Relaxed structures from a DFT study of interstitial Mo in BaTiO3 (P4mm)

They can include metastable forms and reference structures, such as a clean host or a free molecule. Learned potentials proposed many of the starting structures, and made any amorphous part.

A periodic cell (Ba26MoO78Ti26, charge +6), relaxed in r2SCAN:
131
Lattice="11.9159 3.972 0 0 11.9159 -4.1134 3.972 0 12.3402" pbc="T T T"
Mo 8.472 11.909 -2.374
Ti 5.889 9.866 -2.179
Ti 2.007 9.951 -2.157
O 6.47 11.914 -2.201
O 2.011 7.985 -1.997
O 6.023 8.013 -2.004
O 4.043 10.033 -2.026
O 11.889 9.971 -1.988
O 1.985 11.897 -1.992
O 11.905 13.887 -2.002
Ti 10.093 9.715 -1.784
O 7.996 10.137 -1.752
O 8.005 13.686 -1.755
Ti 10.089 14.112 -1.791
O 9.829 11.91 -1.251
Ba 3.949 3.975 -0.051
Ba 7.933 3.933 -0.045
Ba 3.963 7.948 -0.023
Ba 7.887 7.934 0.032
Ba 11.977 7.883 0.046
Ba 3.95 11.941 0.025
O 1.993 1.944 0.106
O 5.98 1.992 0.067
O 1.989 5.944 0.088
O 5.96 5.927 0.095
O 9.914 5.961 0.097
O 9.953 9.787 0.128
O 1.998 9.946 0.101
O 5.921 9.968 0.145
Ba 12.026 11.918 0.111
O 9.951 14.046 0.121
Ba 7.796 11.942 0.502
Ti 5.881 2.043 1.914
Ti 1.99 5.935 1.932
Ti 5.918 5.981 1.927
Ti 9.861 6.027 1.939
Ti 1.978 9.956 1.941
Ti 1.921 1.963 1.951
O 9.908 3.951 2.04
Ti 5.853 9.929 1.995
O 4.063 1.858 2.082
O 2.027 3.917 2.074
O 6.022 3.891 2.091
O 3.994 5.905 2.072
O 7.943 5.927 2.094
O 11.938 5.916 2.084
O 2.001 7.919 2.088
O 5.934 7.894 2.084
O 9.926 7.894 2.115
O 3.954 9.902 2.107
O 7.954 9.877 2.135
Ti 9.901 9.919 2.06
O 11.925 9.886 2.095
O 9.927 11.892 2.089
O 11.91 13.922 2.097
Ti 9.91 13.987 2.062
O 5.875 11.878 2.198
Ba 11.88 11.909 3.943
Ba 3.966 7.92 4.044
Ba 3.978 3.944 4.058
O 2.013 5.916 4.104
Ba 7.864 7.903 4.06
Ba 11.912 7.906 4.052
O 9.888 9.861 4.108
Ba 3.949 11.94 4.087
Ba 7.858 11.924 4.109
O 13.915 13.92 4.111
O 9.897 13.973 4.109
O 2.005 2.02 4.244
Ba 7.868 4.001 4.15
Ba 11.977 4.048 4.157
O 5.906 5.946 4.247
O 9.911 5.928 4.211
O 5.895 9.895 4.224
O 5.921 1.962 4.288
Ti 9.802 9.814 5.94
Ti 13.888 9.911 5.883
Ti 13.875 13.867 5.884
Ti 9.801 14.01 5.942
Ti 9.891 5.957 6.041
Ti 5.877 9.936 6.047
O 9.775 11.935 5.953
Ti 5.856 2.079 6.137
Ti 5.904 6.009 6.078
Ti 13.877 5.989 6.08
O 11.91 9.872 6.06
O 13.857 11.922 6.093
O 11.923 13.973 6.074
O 5.906 3.984 6.239
O 9.927 4.006 6.239
O 13.908 3.99 6.199
O 7.919 5.969 6.206
O 11.914 6 6.211
O 5.91 7.943 6.225
O 9.893 7.949 6.166
O 7.923 9.892 6.164
O 5.939 11.909 6.197
O 3.945 2.024 6.262
O 7.952 2.039 6.267
O 3.898 5.981 6.25
O 13.899 8 6.262
O 3.906 9.924 6.252
Ba 11.592 11.911 7.445
Ba 7.903 11.922 8.121
Ba 3.952 4.001 8.213
Ba 7.879 4.042 8.179
Ba 11.909 4.018 8.162
Ba 3.935 7.943 8.202
Ba 7.91 7.943 8.165
Ba 11.918 7.98 8.165
O 5.906 2.029 8.338
O 9.936 6.021 8.345
O 9.948 9.92 8.325
O 5.922 5.983 8.362
O 13.885 5.955 8.368
O 5.949 9.943 8.354
O 13.538 10.579 8.844
O 13.541 13.245 8.845
Ti 5.884 2.029 10.177
Ti 13.874 5.861 10.196
Ti 6.026 5.992 10.198
Ti 9.953 5.958 10.166
O 3.956 1.995 10.345
O 7.935 2.04 10.273
O 5.931 3.994 10.339
O 9.905 4.001 10.273
O 7.943 5.999 10.321
O 11.905 5.952 10.343
O 13.876 7.95 10.287
O 13.892 3.941 10.367
Ba 3.979 0.01 12.295

A periodic cell (Ba26MoO78Ti26, charge +1, atomic moments summing to 2.8 μB), relaxed in r2SCAN:
131
Lattice="11.9159 3.972 0 0 11.9159 -4.1134 3.972 0 12.3402" pbc="T T T"
Ti 9.925 9.959 -2.159
Ti 9.888 13.864 -2.163
Ti 2.025 9.898 -2.149
Ti 5.954 9.95 -2.147
O 2.007 7.931 -1.997
O 5.962 7.938 -1.999
O 3.981 9.909 -1.998
O 7.944 9.932 -2.008
O 11.922 9.932 -2.005
O 2.068 11.919 -1.969
O 5.943 11.914 -2.003
O 9.912 11.904 -2.003
O 11.914 13.817 -1.974
O 7.935 13.879 -2.01
Ba 7.95 3.969 -0.052
Ba 11.925 7.938 -0.051
Ba 3.984 3.978 -0.037
Ba 3.982 7.939 -0.02
Ba 7.936 7.952 -0.045
Ba 3.973 11.916 0.005
Ba 7.937 11.911 -0.025
Ba 11.916 11.922 0.003
O 1.974 1.97 0.118
O 5.958 1.983 0.106
O 9.955 5.94 0.098
O 1.987 5.952 0.108
O 5.969 5.954 0.098
O 5.958 9.931 0.105
O 9.937 9.928 0.106
O 1.969 9.943 0.159
O 9.942 13.916 0.159
Ti 1.991 5.933 1.947
Ti 5.962 5.94 1.943
Ti 9.892 5.991 1.933
Ti 9.941 9.911 1.943
Ti 2.033 2.024 1.952
Ti 5.96 1.984 1.953
Ti 2.038 9.867 2.011
Ti 5.99 9.904 1.95
Ti 9.89 13.852 2.011
O 3.984 2.011 2.109
O 2.007 3.984 2.11
O 5.978 3.979 2.099
O 9.85 3.974 2.131
Mo 11.917 3.967 2.073
O 3.983 5.955 2.096
O 7.943 5.98 2.095
O 11.917 6.034 2.135
O 2 7.929 2.111
O 5.963 7.947 2.089
O 9.916 7.954 2.098
O 3.977 9.913 2.115
O 7.945 9.931 2.09
O 11.919 9.924 2.101
O 5.951 11.924 2.099
O 9.915 11.902 2.117
O 7.936 13.892 2.113
O 11.905 13.858 2.192
Ba 3.988 11.915 4.023
Ba 3.989 3.976 4.081
Ba 7.954 3.974 4.11
Ba 3.991 7.914 4.072
Ba 7.96 7.93 4.069
Ba 11.915 7.938 4.109
Ba 7.944 11.899 4.077
Ba 11.9 11.888 4.078
O 5.963 1.994 4.227
O 5.971 5.96 4.227
O 5.989 9.898 4.174
O 9.929 9.917 4.235
O 13.905 9.924 4.231
O 9.909 13.879 4.237
O 13.895 13.851 4.189
O 1.976 1.984 4.279
O 9.945 5.948 4.283
Ba 11.921 3.98 4.759
Ti 6.005 9.877 6.001
Ti 13.864 13.85 6.012
Ti 5.973 1.982 6.069
Ti 5.948 5.946 6.066
Ti 9.88 6.019 6.133
Ti 13.949 6.02 6.131
O 3.977 9.873 6.119
Ti 9.936 9.947 6.072
Ti 13.901 9.933 6.066
O 6.013 11.92 6.115
Ti 9.917 13.905 6.071
O 3.984 2.018 6.234
O 5.97 3.992 6.212
O 3.981 5.979 6.215
O 7.94 5.982 6.239
O 5.974 7.953 6.208
O 9.915 7.956 6.244
O 13.921 7.969 6.233
O 7.941 9.92 6.209
O 11.916 9.927 6.221
O 9.919 11.907 6.229
O 13.89 11.912 6.218
O 11.92 13.877 6.205
O 9.888 3.967 6.311
O 13.942 3.979 6.314
O 11.916 6.014 6.311
Ba 3.978 11.917 7.604
Ba 3.988 4.008 8.202
Ba 7.949 3.998 8.202
Ba 3.974 7.959 8.183
Ba 7.936 7.96 8.212
Ba 11.897 7.979 8.212
Ba 7.933 11.918 8.185
Ba 11.903 11.914 8.198
O 5.99 2.018 8.289
Ba 11.901 3.979 8.28
O 5.958 5.977 8.344
O 13.901 6.012 8.304
O 9.919 9.94 8.345
O 13.906 9.945 8.34
O 13.92 13.917 8.339
O 9.913 5.983 8.35
O 5.939 9.951 8.35
Ti 5.998 2.038 10.112
Ti 13.859 6.024 10.13
O 3.988 2.042 10.233
O 13.862 3.966 10.226
Ti 5.944 5.984 10.186
Ti 9.9 5.986 10.194
O 7.948 1.997 10.329
O 5.978 3.973 10.322
O 9.944 3.964 10.331
O 7.955 5.955 10.341
O 11.931 5.972 10.319
O 13.897 7.948 10.329

A periodic cell (Ba26MoO78Ti26, charge +3, atomic moments summing to 2.8 μB), relaxed in r2SCAN:
131
Lattice="11.9159 3.972 0 0 11.9159 -4.1134 3.972 0 12.3402" pbc="T T T"
Ti 1.963 9.931 -2.164
Ti 5.911 9.87 -2.214
Ti 9.964 9.873 -2.22
Ti 9.965 13.929 -2.226
O 7.949 9.88 -2.098
O 5.909 11.925 -2.102
O 9.977 11.933 -2.103
O 7.95 13.967 -2.094
O 1.965 7.942 -2.007
O 5.942 7.942 -2.014
O 3.969 9.913 -2.023
O 11.912 9.923 -2.021
O 1.993 11.924 -2.01
O 11.913 13.927 -2.013
Ba 7.94 11.917 -0.608
Ba 3.944 7.921 -0.066
Ba 7.942 7.953 -0.054
Ba 3.973 11.922 -0.055
Ba 11.896 11.915 -0.053
Ba 3.95 3.999 -0.034
Ba 7.952 3.995 -0.038
Ba 11.923 7.942 -0.041
O 1.964 2.01 0.125
O 5.948 2.039 0.085
O 1.969 5.973 0.124
O 5.958 5.974 0.126
O 9.922 5.975 0.125
O 1.98 9.928 0.124
O 5.952 9.926 0.12
O 9.921 9.937 0.129
O 9.929 13.907 0.133
Ti 5.912 2.024 1.903
Ti 5.836 9.803 1.943
Ti 1.961 2.004 1.958
Ti 5.975 5.922 1.952
Ti 9.923 5.925 1.954
Ti 2.031 5.971 1.958
Ti 10.05 9.812 1.954
Ti 1.98 9.932 1.953
Ti 10.04 14.024 1.954
O 3.974 2.017 2.091
O 1.972 3.993 2.113
O 5.944 3.995 2.102
O 9.937 3.991 2.095
O 3.962 5.981 2.105
O 7.939 5.971 2.113
O 11.908 5.977 2.113
O 1.97 7.96 2.115
O 5.952 7.957 2.117
O 9.923 7.959 2.119
O 3.974 9.926 2.107
O 7.932 9.948 2.149
O 11.896 9.943 2.115
O 5.971 11.912 2.143
Mo 7.935 11.913 2.101
O 7.946 13.881 2.148
O 11.908 13.903 2.115
O 13.91 15.873 2.108
O 9.903 11.918 2.158
Ba 3.939 3.99 4.063
Ba 7.937 3.965 4.072
Ba 11.937 3.995 4.051
Ba 3.935 7.931 4.11
Ba 11.929 7.936 4.103
Ba 7.936 7.967 4.11
Ba 3.986 11.92 4.115
Ba 11.903 11.914 4.126
O 1.99 1.979 4.225
O 5.959 1.987 4.227
O 5.955 5.959 4.225
O 9.922 5.954 4.231
O 13.889 9.927 4.225
O 13.9 13.907 4.228
O 5.949 9.928 4.277
O 9.922 9.928 4.278
O 9.925 13.907 4.281
Ba 7.947 11.922 4.769
Ti 5.828 2.108 6.053
Ti 13.843 5.948 6.065
Ti 5.941 5.996 6.059
Ti 9.895 5.989 6.063
Ti 5.902 9.912 6.121
Ti 9.969 9.887 6.124
Ti 13.906 9.913 6.068
Ti 13.905 13.903 6.066
Ti 9.977 13.967 6.127
O 3.985 1.973 6.216
O 5.96 3.954 6.221
O 9.929 3.957 6.227
O 3.976 5.937 6.204
O 7.948 5.94 6.215
O 11.922 5.93 6.209
O 5.94 7.912 6.232
O 9.941 7.91 6.228
O 13.906 7.919 6.207
O 3.958 9.905 6.231
O 11.92 9.897 6.236
O 13.889 11.907 6.215
O 11.92 13.925 6.238
O 7.938 9.873 6.302
O 5.909 11.893 6.31
O 9.969 11.914 6.312
Ba 11.921 11.912 8.149
Ba 3.963 3.965 8.199
Ba 7.94 3.962 8.229
Ba 11.933 3.985 8.223
Ba 3.954 7.926 8.195
Ba 7.922 7.92 8.2
Ba 11.928 7.917 8.201
O 5.95 5.945 8.337
O 9.929 5.947 8.337
O 13.91 5.951 8.334
O 5.931 9.906 8.35
O 9.919 9.878 8.307
O 13.926 9.9 8.294
Ba 7.926 11.919 8.28
O 13.926 13.936 8.297
O 5.96 1.982 8.391
Ti 5.911 2.058 10.235
Ti 13.893 5.946 10.172
Ti 5.949 5.977 10.169
Ti 9.925 5.96 10.169
O 5.936 3.982 10.349
O 9.943 3.996 10.348
O 13.91 3.982 10.326
O 7.937 5.954 10.327
O 11.919 5.974 10.328
O 13.915 7.951 10.319
O 3.958 2 10.351
O 7.928 2.037 10.423
Ba 3.981 0.022 12.308

A periodic cell (Ba26MoO78Ti26, charge +5, atomic moments summing to 0.9 μB), relaxed in r2SCAN:
131
Lattice="11.9159 3.972 0 0 11.9159 -4.1134 3.972 0 12.3402" pbc="T T T"
Ti 2.04 9.872 -2.162
Ti 9.961 9.877 -2.156
Ti 5.999 9.969 -2.16
Ti 9.875 13.843 -2.189
O 11.896 14.308 -2.133
O 1.888 8.014 -2.017
O 5.937 7.971 -2.02
O 11.902 9.929 -1.997
O 3.902 10.009 -2.008
O 7.935 9.967 -2.027
O 5.963 11.954 -2.015
O 10.007 12.001 -2.03
O 7.98 13.972 -2.026
O 1.785 11.934 -1.724
Ba 3.976 4.003 -0.059
Ba 7.973 4.01 -0.07
Ba 3.959 7.952 -0.051
Ba 7.918 7.959 -0.061
Ba 11.9 7.88 -0.018
Ba 3.992 11.884 0.009
Ba 7.938 11.922 -0.044
Ba 11.893 11.927 -0.013
O 5.969 2.014 0.105
O 1.968 5.952 0.097
O 5.946 5.95 0.075
O 1.932 9.895 0.149
O 5.959 9.915 0.075
O 9.921 9.926 0.087
O 9.933 13.871 0.156
O 1.399 1.609 0.593
O 10.501 5.586 0.592
Mo 11.912 4.402 1.74
Ti 6.006 2.015 1.935
Ti 1.921 6.006 1.931
Ti 5.868 5.957 1.921
Ti 5.984 9.898 1.922
Ti 9.904 9.988 1.921
O 3.954 1.984 2.043
O 7.96 5.936 2.04
Ti 2.008 9.876 1.983
Ti 9.895 13.903 1.988
O 1.972 3.966 2.096
O 5.957 3.969 2.091
O 3.976 5.93 2.068
O 1.976 7.907 2.097
O 5.964 7.919 2.062
O 9.931 7.934 2.101
O 3.953 9.894 2.075
O 7.941 9.902 2.061
O 11.91 9.915 2.081
O 5.942 11.903 2.056
O 9.899 11.869 2.106
O 7.91 13.878 2.081
O 11.874 13.841 2.174
Ti 2.152 2.153 2.27
Ti 9.75 6.115 2.276
O 10.113 3.989 2.378
O 11.909 5.926 2.743
Ba 3.98 11.865 3.937
Ba 3.973 7.904 4.045
Ba 7.941 11.898 4.049
Ba 4.034 4.039 4.131
Ba 7.938 3.959 4.136
Ba 7.911 7.981 4.111
O 5.994 9.898 4.13
Ba 11.858 11.889 4.068
O 13.843 13.847 4.139
O 2.093 2.042 4.229
O 5.94 1.996 4.189
O 5.987 5.97 4.211
Ba 11.889 8.05 4.215
O 13.889 9.928 4.219
O 9.861 13.889 4.248
O 9.803 6.002 4.255
O 9.901 9.931 4.251
Ba 11.898 3.916 4.597
Ti 13.792 13.784 5.947
Ti 5.988 1.975 6.029
Ti 5.985 5.943 6.05
O 3.963 9.773 5.986
Ti 6.011 9.834 5.952
O 6.011 11.961 6.046
Ti 13.964 5.991 6.12
Ti 13.907 9.92 6.053
Ti 9.908 9.996 6.089
Ti 9.879 13.923 6.074
O 3.958 2.007 6.225
O 5.954 3.991 6.184
O 13.918 3.993 6.247
O 3.959 5.995 6.202
Ti 9.905 6.049 6.171
O 11.868 5.999 6.216
O 5.987 7.956 6.194
O 13.896 7.972 6.215
O 7.917 9.934 6.2
O 11.887 9.949 6.236
O 9.876 11.932 6.24
O 13.843 11.92 6.197
O 11.887 13.894 6.176
O 9.868 3.946 6.266
O 7.913 5.974 6.264
O 9.886 7.948 6.254
Ba 3.944 11.716 7.388
Ba 3.97 7.945 8.146
O 5.978 2.027 8.21
Ba 3.984 4.02 8.151
Ba 7.944 4.005 8.185
Ba 11.859 3.961 8.214
O 13.861 6.021 8.196
Ba 7.922 7.967 8.214
Ba 11.879 7.997 8.191
Ba 7.88 11.941 8.186
Ba 11.897 11.912 8.175
O 9.922 5.983 8.327
O 5.932 9.991 8.338
O 9.884 9.966 8.344
O 13.887 13.957 8.319
O 5.933 5.968 8.369
O 13.908 9.943 8.359
Ti 5.954 1.99 9.984
Ti 13.873 5.968 9.977
O 13.813 4.022 10.141
O 3.954 2.011 10.175
Ti 5.927 5.91 10.192
Ti 9.898 5.989 10.186
O 5.932 3.959 10.348
O 9.925 3.994 10.323
O 7.929 5.985 10.322
O 11.957 6.002 10.339
O 13.903 7.936 10.341
O 7.877 2.025 10.372

A periodic cell (Ba26MoO78Ti26, charge +4, atomic moments summing to 1.9 μB), relaxed in r2SCAN:
131
Lattice="11.9159 3.972 0 0 11.9159 -4.1134 3.972 0 12.3402" pbc="T T T"
Mo 8.382 11.912 -2.47
Ti 2.014 9.942 -2.156
Ti 5.936 9.878 -2.192
O 6.338 11.913 -2.136
O 2.003 7.972 -1.995
O 5.998 7.987 -2.012
O 11.895 9.942 -1.979
O 4.031 10.01 -2.029
O 1.994 11.901 -1.997
O 11.91 13.907 -1.993
Ti 10.052 9.793 -1.831
O 7.916 10.047 -1.751
Ti 10.048 14.034 -1.836
O 7.926 13.774 -1.748
O 9.926 11.91 -1.393
Ba 3.961 3.972 -0.051
Ba 7.956 3.916 -0.037
Ba 7.898 7.936 0.02
Ba 11.959 7.893 0.032
Ba 3.972 7.951 -0.027
Ba 3.978 11.931 -0.007
O 1.999 1.945 0.095
O 5.99 1.99 0.054
O 1.992 5.946 0.089
O 5.963 5.931 0.085
O 9.919 5.947 0.105
O 2.002 9.946 0.098
Ba 12 11.918 0.088
O 9.95 9.803 0.154
O 5.902 9.948 0.164
O 9.954 14.028 0.151
Ba 7.851 11.932 0.414
Ti 1.952 1.957 1.938
Ti 5.926 2.036 1.904
Ti 1.996 5.935 1.933
Ti 5.933 5.972 1.915
Ti 9.878 5.996 1.945
Ti 1.989 9.958 1.94
Ti 5.877 9.934 1.988
Ti 9.904 9.9 2.031
Ti 9.911 13.963 2.034
O 4.053 1.881 2.076
O 2.025 3.921 2.068
O 6 3.917 2.083
O 9.918 3.938 2.072
O 3.993 5.912 2.065
O 7.944 5.923 2.096
O 11.94 5.917 2.085
O 2 7.926 2.087
O 5.941 7.896 2.092
O 9.928 7.886 2.122
O 3.952 9.911 2.115
O 7.943 9.883 2.133
O 11.929 9.887 2.102
O 9.928 11.902 2.099
O 11.918 13.922 2.105
O 5.891 11.893 2.178
Ba 11.884 11.907 3.937
Ba 3.974 7.919 4.043
Ba 3.99 3.942 4.051
Ba 7.885 3.987 4.135
Ba 11.964 4.029 4.139
O 2.028 5.908 4.099
Ba 7.874 7.895 4.061
Ba 11.912 7.898 4.051
O 9.881 9.856 4.114
Ba 3.963 11.944 4.081
Ba 7.866 11.918 4.092
O 13.929 13.934 4.109
O 9.89 13.972 4.118
O 2.01 2.012 4.232
O 5.911 5.945 4.247
O 9.916 5.929 4.212
O 5.898 9.899 4.238
O 5.902 1.975 4.304
Ti 9.799 9.817 5.941
Ti 13.899 9.907 5.883
Ti 13.884 13.893 5.885
Ti 9.8 13.997 5.945
Ti 9.901 5.947 6.046
O 11.919 9.852 6.027
O 9.75 11.93 5.958
O 11.928 13.985 6.04
Ti 5.877 2.057 6.128
Ti 5.912 5.996 6.08
Ti 13.89 5.978 6.068
Ti 5.883 9.925 6.064
O 13.88 11.924 6.058
O 5.91 3.987 6.247
O 9.926 4.013 6.245
O 13.911 3.996 6.196
O 7.917 5.972 6.214
O 11.915 6 6.209
O 5.906 7.943 6.235
O 9.894 7.948 6.171
O 7.917 9.882 6.173
O 5.944 11.908 6.209
O 3.941 2.017 6.265
O 7.941 2.031 6.256
O 3.905 5.976 6.251
O 13.909 7.995 6.251
O 3.911 9.927 6.254
Ba 11.663 11.91 7.381
Ba 7.932 11.915 8.137
Ba 3.949 4.001 8.216
Ba 7.887 4.029 8.175
Ba 11.906 4.02 8.163
Ba 3.903 7.944 8.229
Ba 7.914 7.941 8.177
Ba 11.935 7.998 8.177
Ba 3.977 11.915 8.198
O 5.909 2.021 8.345
O 9.937 6.013 8.339
O 5.95 9.938 8.35
O 9.956 9.919 8.303
O 5.92 5.978 8.363
O 13.887 5.962 8.372
O 13.548 10.458 8.773
O 13.55 13.359 8.772
Ti 5.89 2.012 10.181
Ti 13.87 5.895 10.199
Ti 6.009 5.978 10.202
Ti 9.949 5.964 10.163
O 3.957 1.992 10.35
O 7.929 2.039 10.282
O 5.937 3.986 10.341
O 9.905 3.995 10.276
O 7.942 5.988 10.322
O 11.911 5.951 10.343
O 13.884 7.957 10.319
O 13.908 3.943 10.36

A periodic cell (Ba12MoO36Ti12, charge +6), relaxed in r2SCAN:
61
Lattice="-3.972 -7.944 -4.1134 3.972 -7.944 4.1134 -7.944 3.972 4.1134" pbc="T T T"
O -4.072 -9.863 -1.983
O -2.003 -7.927 -2
O -3.98 -5.944 -2.043
Ti -5.799 -5.801 -2.044
O -7.937 -6.011 -1.472
Ba -4.005 -7.96 -0.052
Ba -3.935 -3.924 -0.059
O -2.059 -9.969 0.014
O -2.004 -5.94 -0.004
Ba -0.024 -3.977 0.027
O -10.067 -5.865 0.117
Ba -7.906 -3.92 0.076
O -1.967 -2.007 0.131
O -5.918 -1.916 0.139
O -5.997 -9.921 0.158
O -5.86 -5.949 0.15
Ba -7.875 -7.974 0.484
Mo -4.229 0.415 1.733
Ti -2.1 -9.957 1.846
Ti -1.953 -6.016 1.76
O 0.044 -10.053 1.857
Ti -9.879 -1.99 1.913
Ti -5.934 -9.915 2.002
O -1.999 -7.962 1.965
Ti -5.776 -5.994 1.997
O -0.031 -5.985 2.011
Ti -6.011 -2.109 1.972
Ti -1.918 -2.082 1.957
O -4.039 -1.547 1.989
O -5.931 -11.921 2.098
O -2.028 -11.893 2.121
O -3.954 -9.955 2.076
O -3.891 -5.96 2.145
Ti -9.902 -5.907 2.082
O -8.016 -5.926 2.105
O -2.046 -3.966 2.111
O 1.931 -3.989 2.104
O -5.845 -3.927 2.092
O -7.895 -1.947 2.099
O -2.337 0.104 2.103
O -7.943 -9.963 2.18
O -5.873 -7.942 2.157
O -5.817 0.046 2.535
Ba 0.16 -8.233 3.368
Ba -7.912 -4.004 3.982
Ba -7.955 -7.974 4.06
Ba -3.868 -7.968 4.064
O -5.884 -5.994 4.081
Ba -0.034 -4.041 4.052
Ba -3.942 -3.941 4.109
O -5.918 -9.955 4.206
Ba 3.849 -7.866 4.159
O -5.889 -2.002 4.192
O 1.766 -6.027 4.394
O -1.365 -6.469 4.701
Ti -5.928 -6.082 5.878
Ti -5.955 -1.989 5.994
O -5.909 -7.957 6.144
O -3.939 -5.984 6.117
O -5.866 -4.016 6.059
Ti -2.199 -5.739 6.488

A periodic cell (Ba26MoO78Ti26, charge +6), relaxed in r2SCAN:
131
Lattice="11.9159 3.972 0 0 11.9159 -4.1134 3.972 0 12.3402" pbc="T T T"
Ti 9.894 9.882 -2.164
Ti 2.043 9.957 -2.161
Ti 9.983 13.837 -2.157
Ti 5.986 9.834 -2.149
O 5.96 7.916 -1.974
O 1.956 7.964 -2.024
O 3.955 9.949 -2.021
O 7.924 9.925 -1.994
O 11.896 9.962 -2.021
O 1.985 11.944 -2.009
O 6 11.954 -2.022
O 9.818 11.997 -2.006
O 11.814 14.002 -2.01
Ba 3.971 3.979 -0.07
Ba 3.923 7.955 -0.059
Ba 11.901 7.956 -0.071
Ba 11.891 11.925 -0.05
Ba 7.938 7.908 -0.04
Ba 3.935 11.899 -0.015
Ba 7.925 11.92 0.003
O 1.991 2.002 0.115
O 1.961 5.95 0.069
O 1.975 9.906 0.081
O 5.943 9.929 0.087
O 9.901 9.914 0.1
O 9.868 13.928 0.11
O 5.952 2.08 0.169
O 9.759 5.911 0.249
O 6.532 5.426 0.594
Mo 7.628 4.354 1.758
Ti 2.009 1.997 1.943
Ti 1.86 5.94 1.92
Ti 2 9.88 1.929
Ti 5.927 10.008 1.919
Ti 9.856 9.97 1.932
Ti 5.837 1.838 1.991
O 7.829 2.409 2.017
O 3.968 5.931 2.041
Ti 9.96 13.862 1.979
O 3.977 2.038 2.121
O 1.967 3.966 2.092
O 9.524 4.07 2.081
O 11.894 5.928 2.091
Ti 10.081 6.105 2.058
O 1.981 7.91 2.067
O 5.962 7.93 2.06
O 9.882 7.938 2.14
O 3.972 9.895 2.068
O 7.929 9.919 2.083
O 11.902 9.904 2.072
O 5.928 11.883 2.102
O 9.917 11.886 2.078
O 11.896 13.861 2.073
O 13.883 15.875 2.063
O 7.91 13.852 2.157
Ti 5.711 6.178 2.37
O 6.046 4.004 2.57
O 7.916 5.898 2.628
Ba 11.926 3.954 4.12
Ba 3.915 7.986 4.135
Ba 11.936 7.979 4.118
Ba 3.964 11.908 4.051
Ba 7.898 11.897 4.07
Ba 11.902 11.881 4.057
O 13.93 13.857 4.123
O 5.957 1.941 4.245
O 1.962 1.994 4.215
Ba 3.902 3.959 4.192
O 9.976 5.943 4.225
O 5.836 6.051 4.231
Ba 7.947 8.028 4.208
O 5.941 9.911 4.234
O 9.917 9.944 4.232
O 13.907 9.934 4.216
O 9.88 13.854 4.151
Ba 7.97 3.927 4.622
Ti 13.985 13.792 5.942
Ti 9.839 13.827 5.961
O 11.916 13.803 6.017
Ti 5.916 1.988 6.093
Ti 13.906 5.932 6.053
Ti 9.989 5.998 6.082
Ti 9.941 9.935 6.061
Ti 13.901 9.9 6.056
Ti 5.963 9.97 6.07
O 3.946 1.969 6.203
O 5.908 3.96 6.246
Ti 5.928 6.039 6.25
O 7.882 5.989 6.23
O 11.898 5.97 6.218
O 9.921 7.957 6.207
O 13.885 7.961 6.208
O 3.954 9.917 6.187
O 7.921 9.939 6.23
O 11.899 9.958 6.216
O 5.921 11.929 6.222
O 9.894 11.934 6.221
O 13.912 11.924 6.183
O 9.945 3.966 6.266
O 3.944 5.977 6.258
O 5.923 7.948 6.259
Ba 11.931 3.93 8.074
Ba 3.961 3.991 8.191
Ba 7.899 3.96 8.233
O 9.906 5.985 8.228
Ba 3.948 7.965 8.218
Ba 7.926 7.976 8.202
Ba 11.923 7.966 8.161
Ba 7.925 11.903 8.165
Ba 11.901 11.907 8.153
O 5.913 1.978 8.344
O 5.946 5.978 8.305
O 13.906 5.995 8.265
O 5.923 9.956 8.347
O 13.879 13.914 8.34
O 9.929 9.92 8.368
O 13.869 9.958 8.357
Ti 9.923 5.922 10.003
Ti 13.916 5.979 10.06
Ti 5.915 1.988 10.168
O 9.914 3.985 10.227
O 13.978 3.987 10.15
Ti 5.914 5.973 10.205
O 11.9 5.958 10.242
O 3.936 2.021 10.337
O 7.932 1.99 10.302
O 5.949 3.999 10.32
O 7.989 5.974 10.349
O 13.879 7.954 10.313
Ba 12.077 3.733 11.592
Ba 3.954 0.013 12.278

A periodic cell (Ba12MoO36Ti12, charge +6), relaxed in r2SCAN:
61
Lattice="-3.972 -7.944 -4.1134 3.972 -7.944 4.1134 -7.944 3.972 4.1134" pbc="T T T"
Ba -3.979 -7.866 -4.033
Ti -6.097 -5.927 -2.197
O -3.93 -5.996 -2.07
O -2.027 -11.879 -1.953
Ti -2.013 -9.867 -2.022
Ba -4.038 -3.954 -0.426
Ba -4.018 -7.981 -0.124
O -1.828 -6.138 -0.083
O -2.009 -9.913 0.003
O -6.05 -5.963 0.027
Ba -7.902 -3.918 0.003
O -2.053 -13.89 0.101
O -9.883 -6.012 0.085
O -2.043 -1.959 0.067
O -5.951 -9.98 0.248
O -5.831 -2.054 0.185
O -3.915 -5.959 1.583
O -2.04 -4.072 1.603
Ti -1.75 -6.248 1.709
Ti -6.099 -6.086 1.849
Ti -1.974 -9.971 1.851
Ti -9.958 -1.96 1.945
Ti -1.906 -1.859 1.853
O -2.05 -11.913 2.003
O -0.027 -9.945 1.988
O -9.913 -4.062 2.041
Ti -5.981 -1.914 1.99
Ti -5.798 -9.877 2.083
O -3.92 -9.908 2.119
O -1.983 -7.999 2.091
O -5.861 -7.91 2.109
O -7.913 -5.965 2.08
Ti 1.961 -5.761 2.103
O -7.795 -2.089 2.079
O -0.036 -2.037 2.056
O -9.867 -0.06 2.102
O -5.845 -0.047 2.079
O -2.074 -0.046 2.072
O -5.906 -11.952 2.221
O 1.915 -8.017 2.238
O -0.025 -5.962 2.157
O -5.516 -4.157 2.247
O -7.987 -9.812 2.301
O -3.794 -2.467 2.317
Mo -3.585 -4.425 2.459
O -2.547 -5.456 3.62
Ba -7.768 -4.039 4.038
Ba -7.907 -0.027 4.039
Ba -0.023 -7.961 4.072
Ba -7.897 -7.935 4.104
Ba -0.103 -3.969 4.12
Ba -3.961 -0.086 4.12
O -5.87 -9.914 4.198
Ba -3.915 -7.913 4.153
O -5.813 -5.956 4.262
O -5.964 -1.952 4.339
Ba -4.107 -3.706 4.932
O -0.049 -5.971 6.122
Ti -5.96 -5.947 6.092
O -3.881 -5.991 6.271
Ti -1.989 -5.907 6.501
